Computed properties of SrLi2Ga (R-3m)

This crystal was modelled from SrCu2Ga (R-3m) by replacing Cu by Li.

VASP relaxed the cell in r2SCAN, with PBE PAW potentials (Li_sv, Ga_d, Sr_sv), a 520 eV cutoff, Gaussian smearing of 0.1 eV. A copy was also relaxed with PBEsol (GPAW) and the machine-learned potential PET-OMat-S.

Computing times, on virtual CPUs of a shared server
Method | k-points | One run
r2SCAN (VASP) | 11×11×11 | not given
r2SCAN (GPAW) | 11×11×11 | 4.3 min on 6 CPUs
PBEsol (GPAW) | 11×11×11 | 83 s on 2 CPUs
PET-OMat-S | n/a | under 1 s on 1 CPU
One run is the wall time to compute the 4-atom cell from scratch, at fixed geometry with those k-points, plus any analysis of its bands, orbitals and charges, which differs between methods.

The density of states is a broadened average over interpolated bands, and can be 20% or more from the value at the Fermi level itself. The Fermi velocity is from interpolated bands, which at times puts it 10 to 20% too low.

The crystal is trigonal (R-3m). Its primitive cell in POSCAR format:
SrLi2Ga
1.0
-2.2924 3.9706 0
2.2924 3.9706 0
-2.2924 -1.3235 -5.3505
Li Ga Sr
2 1 1
Direct
0.1997 0.6006 0.401
0.8003 0.3994 0.599
0.5 0 0.5
0 0 0

At 0 K, PET-OMat-S finds no imaginary vibration in a supercell of 32 atoms.

Property | Method and value
Formation energy (eV/atom) | r2SCAN gives −0.223, PBEsol gives −0.174, PET-OMat-S gives −0.194
Volume per atom (Å³) | r2SCAN gives 24.35, PBEsol gives 23.89, PET-OMat-S gives 24.64
Bulk modulus (GPa) | PET-OMat-S gives 20
Density of states at E_F (states/eV per atom) | r2SCAN gives 0.51, PBEsol gives 0.59
Mean Fermi velocity (10⁵ m/s) | r2SCAN gives 4.4, PBEsol gives 4.1

It has no band gap in r2SCAN.